Tetragonal IrPdSi from first principles

This crystal was built from PtNiSi (P4/nmm) by replacing Pt by Ir, then replacing Ni by Pd.

Method
r2SCAN: meta-GGA DFT (VASP), gave the structure
HSE06: hybrid DFT (VASP), at the r2SCAN geometry
RPA@r2SCAN: random-phase approximation (VASP), at the r2SCAN geometry
SevenNet-l3i5: machine-learned potential, relaxed for itself

Computing times, on virtual CPUs of a shared Intel Xeon server
Method | k-points | One run
r2SCAN (VASP) | 11×11×6 | not given
r2SCAN (GPAW) | 11×11×6 | 6.5 min on 4 CPUs
TPSS (VASP) | 11×11×6 | not given
r2SCAN-L (VASP) | 11×11×6 | not given
HSE06 (VASP) | 10×10×6 | not given
HSE12 (VASP) | 10×10×6 | not given
RPA@r2SCAN (VASP) | n/a | not given
SevenNet-l3i5 | n/a | under 1 s on 1 CPU
One run is the wall time to compute the 6-atom cell from scratch, at fixed geometry with those k-points, plus any analysis of its bands, orbitals and charges, which differs between methods. HSE06 (VASP) takes its exact exchange from every second k-point along each axis. HSE12 (VASP) takes its exact exchange from every second k-point along each axis. The RPA's time for a cell covers about twenty starts of its program, on the primitive cell and several k-meshes, which count as one run.

A machine-learned potential finds that this structure, once disturbed, distorts and gains at least 51 meV per atom. The RPA's numerical error is about 5 meV per atom in a crystal with a clear gap and 15 in one without, or at times three times that, so it doesn't resolve smaller differences. HSE06 tends to make a metal's bands too wide and its moments too large, so a GGA is often nearer to measurement. The density of states is a broadened average over interpolated bands, and can be 20% or more from the value at the Fermi level itself.

Properties
Method | Formation energy (eV/atom) | Volume per atom (Å³) | Density of states at E_F (states/eV per atom)
r2SCAN | −0.349 | 14.15 | 0.66
HSE06 | n/a | n/a | 0.49
RPA@r2SCAN | −0.314 | n/a | n/a
SevenNet-l3i5 | −0.425 | 14.47 | n/a

It has no band gap in r2SCAN, and the states at the Fermi level are mainly Ir d and Pd d. It has none in HSE06 or HSE12 either.

Stability
At 0 K, SevenNet-l3i5 finds almost no stiffness against one strain.

Structure
The crystal is tetragonal, P4/nmm (No. 129, origin choice 1), with a = 3.691 Å, c = 6.235 Å. Its sites are Si 2c (0, 1/2, 0.268); Pd 2a (0, 0, 0); Ir 2c (1/2, 0, 0.367).